Relaxed structures: Sb2S3

In Sb2S3, one S atom in 24 (3-fold site) was replaced by As, Se or Br. All runs used one cell of 40 atoms, in which the atoms and the lattice relaxed.

As substituting for S (3-fold site) in Sb2S3 (Pnma), 1 in 24, relaxed in r2SCAN+D3(BJ):
40
Lattice="0 -7.6437 0 11.5092 0 0.023 0.0223 3.8219 11.2104" pbc="T T T"
Sb 7.469 -4.775 0.405
Sb 7.469 -0.957 0.405
S 1.411 -4.774 0.68
S 1.411 -0.958 0.68
S 5.212 -4.787 1.406
S 5.212 -0.946 1.406
Sb 0.248 -2.866 1.824
Sb 0.31 -6.688 1.98
S 8.145 -6.688 2.152
S 8.115 -2.866 2.16
S 2.317 -2.866 3.438
As 2.566 0.955 3.369
Sb 6.109 -2.866 3.696
Sb 6.131 0.955 3.668
S 10.92 -4.77 4.248
S 10.92 -0.963 4.248
S 7.198 -4.769 4.959
S 7.198 -0.963 4.959
Sb 1.709 -4.792 5.093
Sb 1.709 -0.941 5.093
Sb 9.837 0.955 6.018
Sb 9.839 -2.866 6.082
S 4.32 -2.866 6.308
S 4.337 0.955 6.321
S 0.573 0.955 6.996
S 0.534 -2.866 7.124
Sb 5.424 -4.774 7.573
Sb 5.424 -0.959 7.573
S 9.135 -4.8 7.792
S 9.135 -0.933 7.792
S 3.423 -0.956 9.113
S 3.423 2.867 9.113
Sb 11.191 -0.973 9.244
Sb 11.191 2.884 9.244
S 6.35 -2.866 9.863
S 6.346 0.955 9.857
S 10.081 -2.866 10.507
S 10.096 0.955 10.573
Sb 4.087 0.955 10.84
Sb 4.105 -2.866 10.867

As substituting for S (3-fold site) in Sb2S3 (Pnma), 1 in 24, relaxed in rVV10:
40
Lattice="0 -7.846 0 11.6162 0 -0.0185 -0.0179 3.923 11.2095" pbc="T T T"
Sb 7.567 -4.899 0.394
Sb 7.567 -0.986 0.394
S 1.427 -4.906 0.672
S 1.427 -0.978 0.672
S 5.256 -4.915 1.418
S 5.256 -0.97 1.418
Sb 0.217 -2.942 1.836
Sb 0.261 -6.865 1.965
S 8.261 -6.865 2.146
S 8.23 -2.942 2.156
As 2.636 0.981 3.345
S 2.393 -2.942 3.415
Sb 6.15 0.981 3.646
Sb 6.119 -2.942 3.678
S 11.022 -4.897 4.169
S 11.022 -0.987 4.169
S 7.246 -4.892 4.962
S 7.246 -0.993 4.962
Sb 1.758 -4.908 5.086
Sb 1.758 -0.977 5.086
Sb 9.874 -2.942 6.047
Sb 9.888 0.981 6.003
S 4.345 -2.942 6.255
S 4.348 0.981 6.255
S 0.541 0.981 7.072
S 0.499 -2.942 7.183
Sb 5.478 -4.902 7.532
Sb 5.478 -0.983 7.532
S 9.14 -4.926 7.766
S 9.14 -0.958 7.766
S 3.373 -0.978 9.064
S 3.373 2.94 9.064
Sb 11.279 -1 9.218
Sb 11.279 2.961 9.218
S 6.373 -2.942 9.785
S 6.367 0.981 9.799
S 10.105 -2.942 10.499
S 10.133 0.981 10.563
Sb 4.075 -2.942 10.808
Sb 4.058 0.981 10.802

Se substituting for S (3-fold site) in Sb2S3 (Pnma), 1 in 24, relaxed in r2SCAN+D3(BJ):
40
Lattice="0 -7.6835 0 11.4929 0 0.011 0.0108 3.8417 11.2035" pbc="T T T"
Sb 7.442 -4.8 0.393
Sb 7.442 -0.963 0.393
S 1.396 -4.786 0.656
S 1.396 -0.977 0.656
S 5.186 -4.804 1.384
S 5.186 -0.958 1.384
Sb 0.301 -6.723 1.881
Sb 0.319 -2.881 1.947
S 8.112 -6.723 2.137
S 8.097 -2.881 2.14
Se 2.476 0.96 3.405
S 2.337 -2.881 3.474
Sb 6.09 -2.881 3.669
Sb 6.11 0.96 3.665
S 10.936 -4.807 4.252
S 10.936 -0.956 4.252
S 7.183 -4.797 4.928
S 7.183 -0.965 4.928
Sb 1.697 -4.783 5.235
Sb 1.697 -0.98 5.235
Sb 9.79 -2.881 6.015
Sb 9.81 0.96 5.989
S 4.333 -2.881 6.297
S 4.342 0.96 6.303
S 0.546 -2.881 7.006
S 0.566 0.96 6.982
Sb 5.424 -4.801 7.558
Sb 5.424 -0.961 7.558
S 9.134 -4.804 7.746
S 9.134 -0.958 7.746
S 3.412 -0.961 9.082
S 3.412 2.882 9.082
Sb 11.152 -0.953 9.259
Sb 11.152 2.874 9.259
S 6.325 -2.881 9.844
S 6.325 0.96 9.842
S 10.079 -2.881 10.53
S 10.056 0.96 10.526
Sb 4.07 -2.881 10.83
Sb 4.067 0.96 10.823

Se substituting for S (3-fold site) in Sb2S3 (Pnma), 1 in 24, relaxed in rVV10:
40
Lattice="0 -7.8589 0 11.5589 0 0.0103 0.0101 3.9295 11.2812" pbc="T T T"
Sb 7.511 -4.909 0.412
Sb 7.511 -0.985 0.412
S 1.406 -4.898 0.644
S 1.406 -0.996 0.644
S 5.208 -4.913 1.43
S 5.208 -0.981 1.43
Sb 0.267 -6.877 1.89
Sb 0.293 -2.947 1.95
S 8.209 -6.877 2.164
S 8.193 -2.947 2.17
Se 2.541 0.982 3.408
S 2.4 -2.947 3.483
Sb 6.1 -2.947 3.699
Sb 6.127 0.982 3.699
S 10.991 -4.917 4.244
S 10.991 -0.977 4.244
S 7.228 -4.905 4.985
S 7.228 -0.989 4.985
Sb 1.735 -4.889 5.252
Sb 1.735 -1.005 5.252
Sb 9.841 0.982 6.049
Sb 9.821 -2.947 6.07
S 4.352 -2.947 6.319
S 4.364 0.982 6.328
S 0.557 -2.947 7.091
S 0.578 0.982 7.068
Sb 5.48 -4.911 7.603
Sb 5.48 -0.983 7.603
S 9.137 -4.915 7.812
S 9.137 -0.979 7.812
S 3.382 -0.983 9.131
S 3.382 2.948 9.131
Sb 11.24 -0.975 9.328
Sb 11.24 2.939 9.328
S 6.37 -2.947 9.878
S 6.368 0.982 9.876
S 10.126 -2.947 10.619
S 10.11 0.982 10.621
Sb 4.064 -2.947 10.884
Sb 4.062 0.982 10.884

Br substituting for S (3-fold site) in Sb2S3 (Pnma), 1 in 24, relaxed in r2SCAN+D3(BJ):
40
Lattice="0 -7.8 0 11.4361 0 -0.0248 -0.0242 3.9 11.1936" pbc="T T T"
Sb 7.376 -4.875 0.406
Sb 7.376 -0.975 0.406
S 1.363 -4.828 0.652
S 1.363 -1.022 0.652
S 5.126 -4.882 1.372
S 5.126 -0.968 1.372
Sb 0.086 -6.825 1.49
Sb 0.27 -2.925 1.884
S 8.054 -6.825 2.134
S 8.03 -2.925 2.129
Br 2.494 0.975 3.34
S 2.247 -2.925 3.519
Sb 6.045 -2.925 3.701
Sb 6.078 0.975 3.719
S 10.852 -4.932 4.266
S 10.852 -0.918 4.266
S 7.146 -4.856 4.921
S 7.146 -0.994 4.921
Sb 1.639 -4.774 5.308
Sb 1.639 -1.076 5.308
Sb 9.784 0.975 5.896
Sb 9.679 -2.925 5.96
S 4.298 -2.925 6.29
S 4.347 0.975 6.304
S 0.611 -2.925 6.921
S 0.551 0.975 7.056
Sb 5.391 -4.877 7.53
Sb 5.391 -0.973 7.53
S 9.124 -4.804 7.706
S 9.124 -1.046 7.706
S 3.379 -0.972 9.059
S 3.379 2.922 9.059
Sb 11.126 -0.906 9.208
Sb 11.126 2.856 9.208
S 6.277 -2.925 9.843
S 6.28 0.975 9.822
S 9.987 0.975 10.418
S 10.038 -2.925 10.498
Sb 4.029 -2.925 10.826
Sb 4.011 0.975 10.768

Br substituting for S (3-fold site) in Sb2S3 (Pnma), 1 in 24, relaxed in rVV10:
40
Lattice="0 -7.9638 0 11.5191 0 -0.0004 -0.0004 3.9819 11.2642" pbc="T T T"
Sb 7.456 -4.976 0.427
Sb 7.456 -0.997 0.427
S 1.365 -4.945 0.655
S 1.365 -1.028 0.655
S 5.171 -4.982 1.444
S 5.171 -0.991 1.444
Sb 0.056 -6.968 1.56
Sb 0.252 -2.986 1.935
S 8.175 -6.968 2.164
S 8.155 -2.986 2.162
Br 2.585 0.995 3.345
S 2.339 -2.986 3.52
Sb 6.079 -2.986 3.728
Sb 6.117 0.995 3.755
S 10.949 -5.023 4.261
S 10.949 -0.949 4.261
S 7.215 -4.957 4.986
S 7.215 -1.016 4.986
Sb 1.691 -4.871 5.327
Sb 1.691 -1.102 5.327
Sb 9.738 -2.986 6
Sb 9.83 0.995 5.985
S 4.331 -2.986 6.319
S 4.371 0.995 6.342
S 0.632 -2.986 6.983
S 0.582 0.995 7.108
Sb 5.461 -4.981 7.581
Sb 5.461 -0.992 7.581
S 9.161 -4.918 7.775
S 9.161 -1.055 7.775
S 3.371 -0.995 9.131
S 3.371 2.986 9.131
Sb 11.241 -0.924 9.297
Sb 11.241 2.914 9.297
S 6.347 -2.986 9.88
S 6.346 0.995 9.861
S 10.068 0.995 10.527
S 10.113 -2.986 10.591
Sb 4.054 -2.986 10.891
Sb 4.041 0.995 10.853
